Relaxed structures: BiNbO4

In BiNbO4, one Nb atom in 4 was replaced by Mo, Sn or W. All runs used one cell of 24 atoms, in which the atoms and the lattice relaxed.

BiNbO4 (C2/c), relaxed in r2SCAN:
{"group": "C2/c", "cell": {"a": 7.165, "b": 11.257, "c": 5.101, "beta": 129.83}, "sites": [["Bi", "4e", 0, 0.1351, 0.75], ["Nb", "4e", 0, 0.4008, 0.25], ["O", "8f", 0.1521, 0.2926, 0.1602], ["O", "8f", 0.2307, 0.4679, 0.7006]]}

Mo substituting for Nb in BiNbO4 (C2/c), 1 in 4, spin-polarized, relaxed in r2SCAN:
24
Lattice="0.2865 -5.6311 3.9249 0.2865 5.6311 3.9249 -7.1595 0 -0.1318" pbc="T T T"
O -2.56 -0.355 0.759
Mo -4.403 1.094 0.899
O -6.246 -0.355 1.039
O -4.688 -2.325 2.459
O -4.303 0.403 2.633
O -1.057 3.297 2.589
Nb -6.08 -1.105 2.799
Bi -6.054 4.066 2.771
Bi -2.466 -1.565 2.951
O -0.714 0.364 3.121
O -0.303 -2.335 3.265
O -3.832 3.306 3.263
O -6.309 2.333 4.406
O -2.737 -3.306 4.494
O -5.912 -0.373 4.575
Bi -4.117 1.592 4.824
Bi -0.537 -4.164 4.89
Nb -0.537 1.109 4.89
O -2.321 -0.373 5.073
O -5.496 -3.306 5.154
O -1.924 2.333 5.242
O -0.36 0.364 6.658
Nb -2.153 -1.105 6.849
O -3.93 0.403 7.015

Mo substituting for Nb in BiNbO4 (C2/c), 1 in 4, spin-polarized, relaxed in PBEsol:
24
Lattice="0.2829 -5.5996 3.9195 0.2829 5.5996 3.9195 -7.1092 0 -0.1288" pbc="T T T"
O -2.57 -0.347 0.773
Mo -4.372 1.072 0.899
O -6.175 -0.347 1.026
O -4.652 -2.313 2.467
O -4.275 0.382 2.649
O -1.066 3.269 2.573
Nb -6.035 -1.078 2.807
Bi -6.001 4.057 2.806
Bi -2.461 -1.542 2.912
O -0.688 0.345 3.102
O -0.287 -2.331 3.274
O -3.81 3.287 3.251
O -6.273 2.327 4.407
O -2.732 -3.294 4.494
O -5.874 -0.35 4.592
Bi -4.09 1.563 4.819
Bi -0.535 -4.111 4.883
Nb -0.535 1.079 4.883
O -2.305 -0.35 5.046
O -5.447 -3.294 5.143
O -1.906 2.327 5.23
O -0.382 0.345 6.664
Nb -2.144 -1.078 6.83
O -3.904 0.382 6.988

Mo substituting for Nb in BiNbO4 (C2/c), 1 in 4, spin-polarized, relaxed in r2SCAN+D3(BJ)-ATM:
24
Lattice="0.2848 -5.6081 3.9183 0.2848 5.6081 3.9183 -7.1397 0 -0.1301" pbc="T T T"
O -2.561 -0.355 0.762
Mo -4.391 1.089 0.898
O -6.222 -0.355 1.035
O -4.673 -2.322 2.462
O -4.292 0.398 2.634
O -1.056 3.275 2.584
Nb -6.064 -1.099 2.798
Bi -6.033 4.055 2.779
Bi -2.464 -1.553 2.936
O -0.706 0.36 3.112
O -0.302 -2.333 3.261
O -3.825 3.287 3.253
O -6.292 2.33 4.404
O -2.732 -3.289 4.488
O -5.897 -0.367 4.573
Bi -4.106 1.577 4.817
Bi -0.536 -4.136 4.882
Nb -0.536 1.103 4.882
O -5.481 -3.289 5.146
O -2.315 -0.367 5.06
O -1.921 2.33 5.229
O -0.366 0.36 6.651
Nb -2.149 -1.099 6.835
O -3.92 0.398 6.999

Sn substituting for Nb in BiNbO4 (C2/c), 1 in 4, relaxed in r2SCAN:
24
Lattice="0.2511 -5.6145 3.9174 0.2511 5.6145 3.9174 -7.1651 0 -0.0673" pbc="T T T"
O -2.68 -0.36 0.724
Sn -4.415 1.07 0.937
O -6.15 -0.36 1.15
O -4.677 -2.343 2.605
O -1.098 3.286 2.564
O -4.246 0.338 2.824
Bi -6.046 4.064 2.835
Nb -6.061 -1.122 2.913
Bi -2.533 -1.55 2.957
O -0.695 0.365 3.135
O -3.903 3.272 3.187
O -0.317 -2.329 3.295
O -2.686 -3.215 4.479
O -6.338 2.342 4.527
O -5.906 -0.358 4.692
Bi -0.582 -4.044 4.888
Nb -0.582 1.144 4.888
Bi -4.164 1.449 4.855
O -2.423 -0.358 5.018
O -5.642 -3.215 5.231
O -1.991 2.342 5.183
O -0.469 0.365 6.642
Nb -2.267 -1.122 6.796
O -4.083 0.338 6.886

Sn substituting for Nb in BiNbO4 (C2/c), 1 in 4, relaxed in PBEsol:
24
Lattice="0.2408 -5.5869 3.9039 0.2408 5.5869 3.9039 -7.1391 0 -0.05" pbc="T T T"
O -2.637 -0.354 0.743
Sn -4.402 1.08 0.945
O -6.166 -0.354 1.147
O -4.674 -2.345 2.596
O -1.091 3.263 2.577
O -4.256 0.312 2.823
Bi -2.527 -1.526 2.936
Nb -6.056 -1.116 2.915
Bi -6.035 4.061 2.857
O -0.713 0.351 3.111
O -3.888 3.242 3.197
O -0.332 -2.324 3.267
O -2.682 -3.177 4.492
O -6.332 2.333 4.52
O -5.923 -0.343 4.689
Bi -4.161 1.46 4.849
Bi -0.591 -4.045 4.874
Nb -0.591 1.123 4.874
O -2.399 -0.343 5.008
O -5.64 -3.177 5.205
O -1.99 2.333 5.177
O -0.469 0.351 6.637
Nb -2.266 -1.116 6.782
O -4.066 0.312 6.874

Sn substituting for Nb in BiNbO4 (C2/c), 1 in 4, relaxed in r2SCAN+D3(BJ)-ATM:
24
Lattice="0.2491 -5.5938 3.9088 0.2491 5.5938 3.9088 -7.146 0 -0.0646" pbc="T T T"
O -2.669 -0.358 0.73
Sn -4.404 1.07 0.937
O -6.139 -0.358 1.144
O -4.664 -2.342 2.598
O -1.093 3.268 2.567
O -4.242 0.334 2.82
Bi -6.035 4.054 2.835
Bi -2.524 -1.54 2.948
Nb -6.047 -1.118 2.907
O -0.695 0.362 3.122
O -3.895 3.251 3.184
O -0.32 -2.326 3.28
O -2.679 -3.197 4.476
O -6.322 2.338 4.519
O -5.902 -0.353 4.685
Bi -4.155 1.451 4.846
Bi -0.582 -4.037 4.878
Nb -0.582 1.136 4.878
O -2.408 -0.353 5.007
O -5.631 -3.197 5.215
O -1.988 2.338 5.172
O -0.468 0.362 6.634
Nb -2.263 -1.118 6.784
O -4.068 0.334 6.871

W substituting for Nb in BiNbO4 (C2/c), 1 in 4, spin-polarized, relaxed in r2SCAN:
24
Lattice="0.2958 -5.621 3.9375 0.2958 5.621 3.9375 -7.1506 0 -0.1495" pbc="T T T"
O -2.626 -0.346 0.742
W -4.395 1.055 0.891
O -6.164 -0.346 1.04
O -4.667 -2.318 2.476
O -1.063 3.282 2.57
O -4.278 0.408 2.656
Nb -6.057 -1.092 2.815
Bi -6.027 4.045 2.767
Bi -2.468 -1.576 2.952
O -0.671 0.358 3.131
O -3.827 3.303 3.243
O -0.281 -2.339 3.299
O -6.292 2.336 4.414
O -2.725 -3.305 4.493
O -5.882 -0.369 4.593
Bi -4.099 1.583 4.828
Bi -0.524 -4.119 4.903
Nb -0.524 1.102 4.903
O -2.316 -0.369 5.064
O -5.473 -3.305 5.164
O -1.906 2.336 5.243
O -0.377 0.358 6.676
Nb -2.141 -1.092 6.842
O -3.921 0.408 7.001

W substituting for Nb in BiNbO4 (C2/c), 1 in 4, spin-polarized, relaxed in PBEsol:
24
Lattice="0.2936 -5.5919 3.9284 0.2936 5.5919 3.9284 -7.124 0 -0.1471" pbc="T T T"
O -2.63 -0.335 0.766
W -4.379 1.035 0.89
O -6.128 -0.335 1.015
O -4.645 -2.3 2.47
O -1.065 3.256 2.563
O -4.256 0.393 2.656
Nb -6.043 -1.076 2.82
Bi -6.003 4.052 2.806
Bi -2.462 -1.54 2.903
O -0.662 0.341 3.101
O -3.82 3.292 3.239
O -0.276 -2.336 3.293
O -6.276 2.328 4.403
O -2.739 -3.307 4.515
O -5.874 -0.353 4.595
Bi -4.086 1.581 4.819
Bi -0.524 -4.094 4.892
Nb -0.524 1.072 4.892
O -2.297 -0.353 5.042
O -5.432 -3.307 5.123
O -1.895 2.328 5.234
O -0.385 0.341 6.683
Nb -2.129 -1.076 6.817
O -3.915 0.393 6.981

W substituting for Nb in BiNbO4 (C2/c), 1 in 4, spin-polarized, relaxed in r2SCAN+D3(BJ)-ATM:
24
Lattice="0.2933 -5.6016 3.9305 0.2933 5.6016 3.9305 -7.1344 0 -0.1459" pbc="T T T"
O -2.62 -0.345 0.746
W -4.386 1.052 0.891
O -6.152 -0.345 1.037
O -4.657 -2.315 2.476
O -1.06 3.266 2.569
O -4.271 0.403 2.656
Nb -6.046 -1.089 2.812
Bi -6.014 4.037 2.769
Bi -2.464 -1.565 2.944
O -0.671 0.356 3.122
O -3.821 3.286 3.237
O -0.284 -2.336 3.29
O -6.279 2.333 4.411
O -2.721 -3.289 4.489
O -5.875 -0.366 4.59
Bi -4.092 1.573 4.822
Bi -0.525 -4.104 4.895
Nb -0.525 1.098 4.895
O -2.31 -0.366 5.054
O -5.464 -3.289 5.155
O -1.906 2.333 5.232
O -0.38 0.356 6.668
Nb -2.139 -1.089 6.832
O -3.913 0.403 6.988
